Relaxed structures from a DFT study of Al on Si's site in Si3N4 (P63/m)

They can include metastable forms and reference structures, such as a clean host or a free molecule. Learned potentials proposed many of the starting structures, and made any amorphous part.

A periodic cell (AlN48Si35, net moment 1 μB), relaxed in HSE06:
84
Lattice="3.8028 -6.5866 5.8122 -7.6055 0 5.8122 -3.8028 -6.5866 -5.8122" pbc="T T T"
N -2.788 -8.752 -2.178
N -6.216 -6.406 -2.164
N -2.408 -4.609 -2.186
N -1.075 -11.021 -0.815
Si -3.59 -9.279 -0.73
N -5.172 -8.567 -0.722
N -8.988 -6.807 -0.733
N -1.417 -6.774 -0.731
Si -6.209 -5.442 -0.725
Si -1.581 -5.042 -0.732
N -4.8 -4.426 -0.709
N -1.374 -1.968 -0.738
Al -0.229 -10.576 0.726
N -2.783 -8.767 0.728
N 0.018 -8.689 0.724
Si -6.004 -8.11 0.73
Si -8.975 -7.738 0.728
Si -1.438 -7.689 0.725
N -6.179 -6.387 0.733
N -2.41 -4.604 0.728
Si -4 -3.916 0.729
N -3.794 -2.199 0.695
Si -2.206 -1.513 0.721
N -7.595 -8.784 0.75
Si -2.434 -12.033 2.197
Si -5.399 -11.662 2.181
N -3.816 -10.989 2.173
Si -3.589 -9.284 2.184
N -5.174 -8.564 2.186
N -8.983 -6.806 2.193
N -1.422 -6.776 2.182
Si -6.205 -5.434 2.18
Si 1.394 -5.414 2.182
Si -9.169 -5.075 2.169
Si -1.579 -5.045 2.182
N -7.576 -4.394 2.199
N -4.801 -4.419 2.179
N 0.012 -4.381 2.18
Si -7.372 -2.685 2.18
Si 0.215 -2.664 2.176
N -1.373 -1.971 2.176
N -1.073 -11.026 2.266
N -0.001 -8.796 3.539
N -6.221 -11.211 3.636
Si -7.818 -10.531 3.635
Si -0.216 -10.539 3.631
N -2.785 -8.756 3.63
Si -5.993 -8.102 3.64
Si 1.6 -8.108 3.618
Si -8.991 -7.742 3.641
Si -1.389 -7.74 3.625
N -6.178 -6.381 3.638
N 1.377 -6.399 3.608
N -2.422 -4.618 3.633
Si -4.003 -3.912 3.627
N -6.579 -2.169 3.632
N -3.795 -2.205 3.621
Si -2.208 -1.53 3.636
Si -5.168 -1.159 3.629
N -7.595 -8.788 3.733
Si -5.368 -11.666 5.092
N -3.774 -10.983 5.069
Si -3.572 -9.277 5.086
N -5.155 -8.552 5.088
N -1.407 -6.802 5.078
Si -6.209 -5.411 5.077
Si 1.369 -5.442 5.067
Si -1.594 -5.074 5.086
N -7.593 -4.381 5.089
N -4.811 -4.397 5.077
N -0.012 -4.401 5.085
Si -7.387 -2.664 5.083
N -6.145 -11.235 6.538
N -2.771 -8.768 6.537
Si -5.94 -8.05 6.537
Si -1.372 -7.746 6.534
N 1.403 -6.383 6.535
N -6.156 -6.345 6.533
N -2.432 -4.634 6.536
Si -4.003 -3.911 6.531
N -6.584 -2.161 6.537
N -5.156 -8.552 7.986
N -1.406 -6.801 7.986
N -4.81 -4.399 7.976

A periodic cell (AlN48Si35, charge -1), relaxed in HSE06:
84
Lattice="3.8028 -6.5866 5.8122 -7.6055 0 5.8122 -3.8028 -6.5866 -5.8122" pbc="T T T"
N -2.788 -8.752 -2.18
N -6.226 -6.402 -2.163
N -2.416 -4.605 -2.184
N -1.074 -11.015 -0.818
Si -3.581 -9.27 -0.723
N -5.172 -8.562 -0.725
N -8.997 -6.802 -0.734
N -1.427 -6.776 -0.733
Si -6.218 -5.438 -0.723
Si -1.589 -5.055 -0.733
N -4.806 -4.432 -0.702
N -1.373 -1.961 -0.732
Al -0.233 -10.498 0.726
N -7.599 -8.784 0.718
N -2.778 -8.759 0.728
N 0.01 -8.687 0.729
Si -6.007 -8.111 0.729
Si -8.977 -7.736 0.727
Si -1.369 -7.724 0.727
N -6.192 -6.387 0.734
N -2.414 -4.602 0.729
Si -4.005 -3.914 0.732
N -3.799 -2.197 0.729
Si -2.21 -1.51 0.723
Si -2.429 -12.022 2.198
Si -5.402 -11.655 2.183
N -3.817 -10.983 2.173
Si -3.583 -9.272 2.179
N -5.172 -8.559 2.181
N -8.995 -6.801 2.187
N -1.434 -6.777 2.187
Si -6.217 -5.435 2.184
Si 1.389 -5.427 2.175
Si -9.184 -5.069 2.168
Si -1.585 -5.058 2.183
N -7.584 -4.39 2.199
N -4.808 -4.42 2.182
N 0.006 -4.383 2.182
Si -7.393 -2.676 2.179
Si 0.215 -2.667 2.18
N -1.373 -1.965 2.178
N -1.07 -11.021 2.27
N -6.229 -11.208 3.634
Si -7.827 -10.511 3.627
Si -0.222 -10.518 3.639
N -7.601 -8.788 3.626
N -2.786 -8.757 3.633
N -0.007 -8.794 3.646
Si -6.012 -8.114 3.637
Si 1.58 -8.118 3.62
Si -8.978 -7.744 3.639
Si -1.379 -7.744 3.627
N -6.188 -6.384 3.636
N 1.371 -6.4 3.611
N -2.424 -4.609 3.635
Si -4.009 -3.913 3.629
N -6.582 -2.174 3.633
N -3.8 -2.204 3.621
Si -2.211 -1.527 3.637
Si -5.176 -1.157 3.63
Si -5.382 -11.657 5.095
N -3.783 -10.978 5.07
Si -3.591 -9.264 5.084
N -5.167 -8.549 5.087
N -1.417 -6.796 5.085
Si -6.218 -5.425 5.083
Si 1.375 -5.436 5.063
Si -1.595 -5.07 5.088
N -7.599 -4.383 5.089
N -4.819 -4.401 5.075
N -0.014 -4.395 5.085
Si -7.394 -2.667 5.085
N -6.161 -11.237 6.538
N -2.778 -8.768 6.538
Si -6.022 -8.089 6.536
Si -1.379 -7.745 6.537
N -6.159 -6.354 6.532
N 1.399 -6.378 6.536
N -2.434 -4.626 6.537
Si -4.012 -3.912 6.53
N -6.585 -2.166 6.538
N -5.167 -8.547 7.988
N -1.413 -6.796 7.988
N -4.819 -4.406 7.971

A periodic cell (AlN48Si35, net moment 1 μB), relaxed in HSE06:
84
Lattice="3.8028 -6.5866 5.8122 -7.6055 0 5.8122 -3.8028 -6.5866 -5.8122" pbc="T T T"
N -2.787 -8.759 -2.179
N -6.231 -6.404 -2.16
N -2.412 -4.596 -2.17
N -1.046 -11.043 -0.817
Si -3.585 -9.275 -0.726
N -5.17 -8.559 -0.723
N -9.021 -6.795 -0.729
N -1.434 -6.775 -0.733
Si -6.207 -5.443 -0.723
Si -1.587 -5.053 -0.718
N -4.805 -4.433 -0.696
N -1.378 -1.971 -0.73
Al -0.284 -10.45 0.725
N -7.599 -8.777 0.72
N -2.765 -8.775 0.724
N 0.011 -8.671 0.724
Si -6.005 -8.111 0.727
Si -8.982 -7.747 0.725
Si -1.378 -7.713 0.73
N -6.202 -6.383 0.737
N -2.413 -4.598 0.735
Si -4.002 -3.91 0.738
N -3.806 -2.195 0.73
Si -2.214 -1.516 0.725
Si -2.427 -12.034 2.197
Si -5.393 -11.653 2.163
N -3.806 -10.983 2.178
Si -3.583 -9.269 2.176
N -5.171 -8.558 2.179
N -9.019 -6.796 2.181
N -1.438 -6.775 2.189
Si -6.203 -5.438 2.189
Si 1.393 -5.426 2.175
Si -9.159 -5.077 2.224
Si -1.585 -5.054 2.189
N -7.584 -4.392 2.199
N -4.81 -4.417 2.184
N 0.009 -4.388 2.178
Si -7.393 -2.67 2.183
Si 0.21 -2.673 2.182
N -1.374 -1.967 2.179
N -1.044 -11.05 2.265
N -6.218 -11.194 3.616
Si -7.823 -10.512 3.616
Si -0.222 -10.52 3.648
N -7.608 -8.784 3.623
N -2.787 -8.759 3.63
N -0.013 -8.8 3.641
Si -6.014 -8.116 3.633
Si 1.575 -8.125 3.626
Si -8.991 -7.746 3.645
Si -1.381 -7.742 3.629
N -6.187 -6.388 3.639
N 1.379 -6.407 3.605
N -2.421 -4.602 3.637
Si -4.004 -3.908 3.631
N -6.59 -2.168 3.633
N -3.806 -2.195 3.628
Si -2.211 -1.53 3.637
Si -5.184 -1.157 3.622
Si -5.356 -11.663 5.039
N -3.783 -10.976 5.075
Si -3.587 -9.256 5.08
N -5.181 -8.573 5.09
N -1.419 -6.794 5.083
Si -6.211 -5.419 5.082
Si 1.377 -5.45 5.061
Si -1.589 -5.068 5.083
N -7.597 -4.386 5.087
N -4.816 -4.397 5.072
N -0.002 -4.4 5.083
Si -7.397 -2.668 5.086
N -6.148 -11.224 6.538
N -2.788 -8.764 6.539
Si -6.022 -8.075 6.536
Si -1.38 -7.741 6.532
N -6.144 -6.35 6.529
N 1.4 -6.383 6.536
N -2.429 -4.614 6.53
Si -4.01 -3.908 6.525
N -6.59 -2.165 6.539
N -5.185 -8.578 7.983
N -1.418 -6.794 7.986
N -4.813 -4.406 7.968

A periodic cell (AlN48Si35, charge +1), relaxed in HSE06:
84
Lattice="3.8028 -6.5866 5.8122 -7.6055 0 5.8122 -3.8028 -6.5866 -5.8122" pbc="T T T"
N -2.788 -8.757 -2.179
N -6.227 -6.404 -2.163
N -2.412 -4.599 -2.182
N -1.078 -11.012 -0.815
Si -3.589 -9.264 -0.724
N -5.176 -8.565 -0.725
N -8.996 -6.802 -0.734
N -1.42 -6.775 -0.733
Si -6.213 -5.445 -0.723
Si -1.596 -5.053 -0.73
N -4.807 -4.43 -0.702
N -1.378 -1.969 -0.732
Al -0.236 -10.529 0.728
N -7.6 -8.784 0.738
N -2.776 -8.765 0.726
N 0.01 -8.688 0.723
Si -6.002 -8.106 0.728
Si -8.983 -7.732 0.724
Si -1.402 -7.709 0.725
N -6.2 -6.386 0.735
N -2.412 -4.601 0.73
Si -4.008 -3.925 0.733
N -3.799 -2.199 0.711
Si -2.204 -1.508 0.726
Si -2.429 -12.032 2.201
Si -5.409 -11.661 2.18
N -3.817 -10.983 2.171
Si -3.588 -9.266 2.18
N -5.176 -8.56 2.182
N -8.994 -6.8 2.188
N -1.418 -6.777 2.183
Si -6.207 -5.438 2.181
Si 1.396 -5.426 2.179
Si -9.186 -5.072 2.171
Si -1.592 -5.055 2.185
N -7.585 -4.389 2.205
N -4.809 -4.419 2.183
N 0.008 -4.382 2.182
Si -7.384 -2.668 2.178
Si 0.212 -2.655 2.178
N -1.376 -1.972 2.178
N -1.072 -11.023 2.269
N -6.226 -11.204 3.634
Si -7.823 -10.531 3.628
Si -0.225 -10.537 3.642
N -2.786 -8.755 3.629
N -0.007 -8.796 3.611
Si -5.995 -8.103 3.636
Si 1.595 -8.111 3.623
Si -8.997 -7.737 3.638
Si -1.393 -7.737 3.628
N -6.196 -6.382 3.638
N 1.368 -6.399 3.612
N -2.424 -4.612 3.635
Si -4.009 -3.919 3.629
N -6.583 -2.17 3.631
N -3.801 -2.205 3.621
Si -2.208 -1.525 3.637
Si -5.178 -1.152 3.626
N -7.602 -8.786 3.664
Si -5.38 -11.661 5.088
N -3.781 -10.977 5.066
Si -3.583 -9.26 5.082
N -5.168 -8.554 5.086
N -1.406 -6.797 5.081
Si -6.208 -5.424 5.081
Si 1.377 -5.443 5.07
Si -1.605 -5.075 5.088
N -7.599 -4.382 5.089
N -4.82 -4.397 5.077
N -0.013 -4.397 5.087
Si -7.391 -2.653 5.083
N -6.152 -11.226 6.537
N -2.779 -8.766 6.536
Si -5.989 -8.074 6.534
Si -1.384 -7.74 6.536
N -6.167 -6.353 6.534
N 1.397 -6.38 6.538
N -2.435 -4.626 6.537
Si -4.01 -3.919 6.53
N -6.584 -2.166 6.537
N -5.171 -8.556 7.987
N -1.408 -6.796 7.985
N -4.82 -4.399 7.974

A periodic cell (AlN48Si35, charge +1), relaxed in DD-RSH-CAM:
84
Lattice="3.8028 -6.5866 5.8122 -7.6055 0 5.8122 -3.8028 -6.5866 -5.8122" pbc="T T T"
N -2.808 -8.751 -2.173
Si -1.429 -7.728 -2.151
N -6.226 -6.403 -2.164
N -2.407 -4.61 -2.189
Si -4.019 -3.98 -2.197
N -1.082 -11.036 -0.806
N -1.389 -1.962 -0.752
Si -3.617 -9.28 -0.728
N -5.196 -8.568 -0.714
N -8.98 -6.817 -0.728
N -1.435 -6.764 -0.72
Si -6.207 -5.439 -0.73
Si -1.584 -5.029 -0.73
N -4.8 -4.412 -0.72
Al -0.221 -10.627 0.726
N -2.807 -8.765 0.73
N 0.011 -8.695 0.691
Si -6.013 -8.096 0.741
Si -8.988 -7.745 0.733
Si -1.484 -7.679 0.723
N -6.177 -6.376 0.732
N -2.41 -4.595 0.726
Si -3.998 -3.913 0.722
N -3.799 -2.196 0.659
Si -2.213 -1.504 0.713
N -7.601 -8.784 0.794
Si -2.447 -12.034 2.199
Si -5.404 -11.675 2.178
N -3.827 -10.99 2.176
Si -3.607 -9.289 2.19
N -5.195 -8.565 2.202
N -8.978 -6.819 2.206
N -1.434 -6.769 2.169
Si -6.198 -5.425 2.178
Si 1.384 -5.397 2.185
Si -9.157 -5.081 2.174
Si -1.586 -5.034 2.181
N -7.574 -4.394 2.198
N -4.803 -4.403 2.174
N 0.004 -4.372 2.182
Si -7.369 -2.688 2.177
Si 0.195 -2.655 2.175
N -1.392 -1.967 2.172
N -1.08 -11.035 2.258
N -0.003 -8.794 3.452
N -6.218 -11.223 3.641
N -2.793 -8.762 3.628
Si 1.614 -8.084 3.6
Si -1.419 -7.731 3.606
N -6.177 -6.364 3.643
N 1.364 -6.387 3.605
N -2.425 -4.62 3.633
Si -4.002 -3.911 3.626
N -6.588 -2.17 3.63
N -3.799 -2.206 3.621
Si -2.217 -1.523 3.638
Si -5.176 -1.165 3.63
Si -7.813 -10.571 3.656
Si -5.97 -8.07 3.661
N -7.602 -8.783 3.841
Si -5.36 -11.679 5.097
N -3.775 -10.984 5.07
Si -3.568 -9.282 5.09
N -5.145 -8.541 5.097
N -1.405 -6.811 5.064
Si -6.211 -5.39 5.081
Si 1.353 -5.442 5.071
Si -1.6 -5.08 5.084
N -7.599 -4.372 5.088
N -4.812 -4.382 5.082
N -0.023 -4.4 5.087
Si -7.397 -2.656 5.08
N -6.136 -11.254 6.543
N -2.769 -8.775 6.536
Si -5.914 -8.02 6.534
Si -1.38 -7.746 6.528
N 1.385 -6.381 6.536
N -6.158 -6.33 6.536
N -2.436 -4.643 6.535
Si -4 -3.915 6.54
N -6.601 -2.156 6.539
N -5.152 -8.542 7.975
N -1.4 -6.811 7.984
N -4.811 -4.386 7.993

A periodic cell (AlN48Si35, net moment 1 μB), relaxed in DD-RSH-CAM:
84
Lattice="3.8028 -6.5866 5.8122 -7.6055 0 5.8122 -3.8028 -6.5866 -5.8122" pbc="T T T"
N -2.793 -8.753 -2.177
N -6.218 -6.402 -2.165
N -2.404 -4.613 -2.186
N -1.072 -11.022 -0.815
Si -3.598 -9.279 -0.731
N -5.179 -8.565 -0.723
N -8.986 -6.813 -0.733
N -1.422 -6.778 -0.724
Si -6.201 -5.437 -0.727
Si -1.577 -5.045 -0.734
N -4.793 -4.42 -0.712
N -1.383 -1.963 -0.742
Al -0.221 -10.601 0.727
N -7.594 -8.785 0.745
N -2.794 -8.765 0.729
N 0.018 -8.694 0.726
Si -6.006 -8.105 0.731
Si -8.976 -7.743 0.729
Si -1.456 -7.686 0.728
N -6.177 -6.382 0.731
N -2.403 -4.607 0.727
Si -3.993 -3.915 0.727
N -3.795 -2.199 0.699
Si -2.21 -1.506 0.719
Si -2.435 -12.027 2.199
Si -5.4 -11.67 2.179
N -3.821 -10.989 2.174
Si -3.599 -9.283 2.186
N -5.183 -8.56 2.191
N -8.981 -6.817 2.197
N -1.427 -6.778 2.18
Si -6.198 -5.433 2.18
Si 1.399 -5.404 2.183
Si -9.163 -5.085 2.173
Si -1.575 -5.046 2.184
N -7.572 -4.398 2.199
N -4.797 -4.415 2.177
N 0.013 -4.376 2.18
Si -7.376 -2.689 2.181
Si 0.21 -2.659 2.176
N -1.378 -1.967 2.174
N -1.071 -11.028 2.266
N 0 -8.796 3.537
N -6.216 -11.218 3.636
Si -7.809 -10.526 3.641
Si -0.21 -10.534 3.626
N -2.791 -8.76 3.63
Si -6.002 -8.098 3.647
Si 1.591 -8.102 3.612
Si -8.989 -7.751 3.647
Si -1.388 -7.751 3.619
N -6.177 -6.375 3.64
N 1.377 -6.391 3.607
N -2.417 -4.619 3.633
Si -3.997 -3.913 3.626
N -6.582 -2.173 3.631
N -3.794 -2.206 3.62
Si -2.21 -1.525 3.635
Si -5.171 -1.164 3.629
N -7.595 -8.787 3.736
Si -5.364 -11.672 5.093
N -3.772 -10.985 5.069
Si -3.575 -9.279 5.085
N -5.155 -8.544 5.093
N -1.406 -6.811 5.073
Si -6.206 -5.404 5.078
Si 1.369 -5.436 5.065
Si -1.593 -5.083 5.086
N -7.592 -4.377 5.089
N -4.806 -4.393 5.075
N -0.016 -4.401 5.084
Si -7.395 -2.659 5.082
N -6.136 -11.247 6.541
N -2.776 -8.772 6.538
Si -5.928 -8.034 6.537
Si -1.375 -7.751 6.532
N 1.4 -6.376 6.535
N -6.15 -6.336 6.535
N -2.43 -4.637 6.534
Si -4 -3.912 6.533
N -6.589 -2.162 6.536
N -5.156 -8.545 7.983
N -1.404 -6.808 7.984
N -4.803 -4.393 7.982

A periodic cell (AlN48Si35, charge -1), relaxed in DD-RSH-CAM:
84
Lattice="3.8028 -6.5866 5.8122 -7.6055 0 5.8122 -3.8028 -6.5866 -5.8122" pbc="T T T"
N -2.793 -8.755 -2.18
N -6.224 -6.397 -2.163
N -2.413 -4.609 -2.185
N -1.069 -11.013 -0.819
Si -3.587 -9.269 -0.723
N -5.177 -8.559 -0.724
N -8.998 -6.809 -0.734
N -1.428 -6.781 -0.734
Si -6.214 -5.433 -0.722
Si -1.587 -5.06 -0.734
N -4.802 -4.429 -0.702
N -1.378 -1.958 -0.731
Al -0.225 -10.498 0.726
N -7.599 -8.785 0.718
N -2.782 -8.761 0.728
N 0.009 -8.685 0.728
Si -6.01 -8.106 0.729
Si -8.981 -7.743 0.727
Si -1.373 -7.727 0.727
N -6.191 -6.382 0.734
N -2.411 -4.605 0.729
Si -4 -3.914 0.732
N -3.8 -2.196 0.73
Si -2.213 -1.504 0.724
Si -2.424 -12.017 2.199
Si -5.398 -11.66 2.184
N -3.816 -10.983 2.174
Si -3.589 -9.27 2.179
N -5.177 -8.556 2.181
N -8.995 -6.807 2.187
N -1.434 -6.782 2.187
Si -6.212 -5.429 2.184
Si 1.391 -5.422 2.175
Si -9.18 -5.076 2.168
Si -1.583 -5.063 2.182
N -7.583 -4.39 2.198
N -4.803 -4.417 2.183
N 0.006 -4.383 2.182
Si -7.4 -2.675 2.179
Si 0.208 -2.667 2.18
N -1.378 -1.962 2.179
N -1.066 -11.019 2.271
N -6.224 -11.212 3.635
Si -7.822 -10.513 3.627
Si -0.217 -10.518 3.639
N -7.602 -8.789 3.626
N -2.791 -8.758 3.633
N -0.008 -8.793 3.646
Si -6.015 -8.109 3.638
Si 1.578 -8.113 3.62
Si -8.982 -7.749 3.639
Si -1.383 -7.748 3.627
N -6.188 -6.378 3.635
N 1.373 -6.395 3.61
N -2.42 -4.613 3.635
Si -4.003 -3.913 3.631
N -6.587 -2.176 3.632
N -3.8 -2.204 3.622
Si -2.214 -1.521 3.638
Si -5.179 -1.163 3.63
Si -5.378 -11.664 5.095
N -3.782 -10.978 5.071
Si -3.597 -9.263 5.083
N -5.172 -8.546 5.087
N -1.417 -6.801 5.086
Si -6.214 -5.42 5.083
Si 1.379 -5.43 5.062
Si -1.591 -5.075 5.088
N -7.599 -4.384 5.088
N -4.814 -4.399 5.075
N -0.013 -4.395 5.085
Si -7.4 -2.667 5.084
N -6.153 -11.243 6.537
N -2.784 -8.769 6.538
Si -6.026 -8.083 6.536
Si -1.383 -7.749 6.537
N 1.401 -6.372 6.536
N -6.16 -6.348 6.532
N -2.429 -4.629 6.537
Si -4.006 -3.913 6.531
N -6.59 -2.169 6.538
N -5.172 -8.545 7.987
N -1.413 -6.801 7.989
N -4.814 -4.405 7.971

A periodic cell (AlN48Si35, net moment 1 μB), relaxed in DD-RSH-CAM:
84
Lattice="3.8028 -6.5866 5.8122 -7.6055 0 5.8122 -3.8028 -6.5866 -5.8122" pbc="T T T"
N -2.794 -8.762 -2.178
N -6.231 -6.396 -2.157
N -2.403 -4.603 -2.167
N -1.043 -11.044 -0.818
Si -3.589 -9.274 -0.722
N -5.175 -8.559 -0.72
N -9.027 -6.802 -0.733
N -1.433 -6.776 -0.732
Si -6.199 -5.439 -0.718
Si -1.582 -5.056 -0.71
N -4.799 -4.428 -0.701
N -1.382 -1.966 -0.732
Al -0.317 -10.433 0.726
N -7.605 -8.78 0.719
N -2.771 -8.775 0.73
N 0.013 -8.666 0.726
Si -6.012 -8.11 0.73
Si -8.984 -7.75 0.726
Si -1.382 -7.714 0.73
N -6.197 -6.384 0.735
N -2.41 -4.6 0.739
Si -3.997 -3.911 0.736
N -3.8 -2.196 0.729
Si -2.213 -1.509 0.725
Si -2.424 -12.028 2.197
Si -5.393 -11.657 2.157
N -3.809 -10.986 2.178
Si -3.59 -9.271 2.18
N -5.177 -8.559 2.181
N -9.025 -6.802 2.185
N -1.436 -6.779 2.19
Si -6.194 -5.436 2.183
Si 1.393 -5.419 2.175
Si -9.134 -5.092 2.248
Si -1.581 -5.06 2.19
N -7.579 -4.39 2.19
N -4.803 -4.413 2.184
N 0.008 -4.383 2.18
Si -7.398 -2.666 2.175
Si 0.205 -2.668 2.18
N -1.379 -1.963 2.182
N -1.041 -11.051 2.269
N -6.213 -11.201 3.616
Si -7.821 -10.512 3.618
Si -0.214 -10.519 3.645
N -7.61 -8.786 3.623
N -2.792 -8.76 3.634
N -0.012 -8.799 3.64
Si -6.021 -8.112 3.633
Si 1.573 -8.12 3.622
Si -1.383 -7.747 3.628
N -6.188 -6.38 3.637
N 1.379 -6.402 3.605
N -2.419 -4.604 3.635
Si -4.001 -3.909 3.632
N -6.596 -2.171 3.628
N -3.804 -2.197 3.629
Si -2.213 -1.523 3.64
Si -5.187 -1.168 3.617
Si -8.995 -7.756 3.65
Si -5.333 -11.679 5.014
N -3.78 -10.975 5.082
Si -3.593 -9.252 5.083
N -5.189 -8.574 5.09
N -1.416 -6.8 5.083
Si -6.21 -5.415 5.082
Si 1.379 -5.444 5.06
Si -1.588 -5.074 5.08
N -7.596 -4.383 5.084
N -4.814 -4.395 5.074
N -0.005 -4.4 5.083
Si -7.404 -2.665 5.084
N -6.147 -11.236 6.537
N -2.787 -8.763 6.536
Si -6.021 -8.062 6.534
Si -1.377 -7.747 6.532
N 1.399 -6.378 6.536
N -6.149 -6.342 6.531
N -2.427 -4.62 6.525
Si -4.006 -3.913 6.527
N -6.592 -2.165 6.537
N -5.19 -8.579 7.978
N -1.416 -6.797 7.985
N -4.81 -4.404 7.97
